Trigonal K4AsF from first principles

K4AsF was modelled from Na4AsF (R-3m; itself made from Na2O by substitution) by replacing Na by K.

Method
PBEsol: plane-wave DFT (VASP), gave the structure
PET-MAD-S 1.6: machine-learned potential, relaxed for itself

Computing times, on virtual CPUs of a shared server
Method | k-points | One run
PBEsol (VASP) | 7×7×7 | 3.9 min on 4 CPUs
PET-MAD-S 1.6 | n/a | under 1 s on 1 CPU
One run is the wall time to compute the 6-atom cell from scratch, at fixed geometry with those k-points, plus any analysis of its bands, orbitals and charges, which differs between methods.

A machine-learned potential finds that this structure, once disturbed, distorts and gains at least 82 meV per atom.

Properties
Property | PBEsol | PET-MAD-S 1.6
Band gap (eV) | 0.24 | n/a
Formation energy (eV/atom) | −0.974 | −1.162
Volume per atom (Å³) | 29.83 | 29.66
Bulk modulus (GPa) | n/a | 19

Local-orbital PBE in the program SIESTA disagrees on the volume per atom, giving 31.92 Å³.

Stability
At 0 K, PET-MAD-S 1.6 finds it unstable, with imaginary vibration at the zone centre (down to 97i cm⁻¹).

Structure
The crystal is trigonal (R-3m). Its primitive cell in extended XYZ format, in Å:
6
Lattice="-5.7341 0 0 2.8671 -4.9659 0 2.8671 1.6553 6.2864" pbc="T T T"
F 0 0 0
K 0 0 6.077
K 0 0 2.427
K 0 -3.311 3.86
K 0 -3.311 0.209
As 2.867 -1.655 3.143